Hf7ZrSi2C4 (Cm)

This crystal was modelled from Zr4SiC2 (Cmcm) by replacing 87.5% of the Zr by Hf in an ordered pattern.

Structure relaxed by r2SCAN in a DFT program. Relaxed separately: the hybrid HSE06 and PBEsol.

Computing times, on virtual CPUs of a shared AMD EPYC server
Method | k-points | One run
r2SCAN | 10×10×3 | 2.9 min on 2 CPUs
PBEsol | 10×10×3 | 3.5 min on 1 CPU
r2SCAN+SOC | 10×10×3 | 3.5 min on 6 CPUs
HSE06 | 10×10×3 | 1.8 min on 16 CPUs
One run is the wall time to compute the 14-atom cell from scratch, at fixed geometry with those k-points, plus any analysis of its bands, orbitals and charges, which differs between methods.

The formation energy's elemental references include diamond-cubic C. HSE06 tends to make a metal's bands too wide and its moments too large, so a GGA is often nearer to measurement. The density of states is a broadened average over interpolated bands, and can be 20% or more from the value at the Fermi level itself.

Property | r2SCAN | HSE06 | PBEsol
Formation energy (eV/atom) | −0.922 | −0.897 | −0.863
Volume per atom (Å³) | 15.52 | 15.53 | 15.19
Bulk modulus (GPa) | 182 | n/a | 184
Density of states within 0.4 eV of E_F (states/eV per atom) | 0.38 | 0.30 | 0.42
Shear modulus (GPa) | 114 | n/a | 112
Debye temperature from elasticity (K) | 425 | n/a | 420

It has no band gap in r2SCAN, and the states at the Fermi level are mainly Hf d. It has none in HSE06 either.

At 0 K, PBEsol finds no imaginary vibration at the zone centre. Its r2SCAN energy of mixing from Zr4SiC2 and Hf4SiC2 in the Cmcm structure is +6 meV/atom.

The crystal is monoclinic (Cm). Its primitive cell in extended XYZ format, in Å:
14
Lattice="1.6905 -5.5587 -0.0012 1.6905 5.5587 0.0012 0 0.0025 11.5602" pbc="T T T"
C 1.691 -1.5 0.73
C 1.691 1.494 10.863
C 1.691 1.508 6.482
C 1.691 -1.516 5.073
Si 1.691 -4.353 2.89
Si 1.691 4.368 8.631
Hf 1.691 -5.55 0.02
Hf 1.691 5.555 5.783
Hf 1.691 -0.816 2.9
Hf 1.691 0.815 8.665
Hf 1.691 -2.627 7.031
Hf 1.691 2.619 4.517
Hf 1.691 2.627 1.265
Zr 1.691 -2.607 10.291